Relaxed structures: Mn2FeAl3

In Mn2FeAl3, every Al atom was replaced by Zn, Ga or In. Each began in the structure of Mn2FeAl3, and the atoms and the lattice relaxed within its symmetry.

Mn2FeGa3 (P4/mmm), held on the lattice of Mn2FeAl3, spin-polarized, relaxed in PBEsol (VASP):
{"group": "P4/mmm", "cell": {"a": 2.844, "c": 18.046}, "sites": [["Fe", "2g", 0, 0, 0.2499], ["Ga", "1c", 0.5, 0.5, 0], ["Ga", "1d", 0.5, 0.5, 0.5], ["Ga", "2h", 0.5, 0.5, 0.1731], ["Ga", "2h", 0.5, 0.5, 0.3268], ["Mn", "2g", 0, 0, 0.0864], ["Mn", "2g", 0, 0, 0.4135]]}
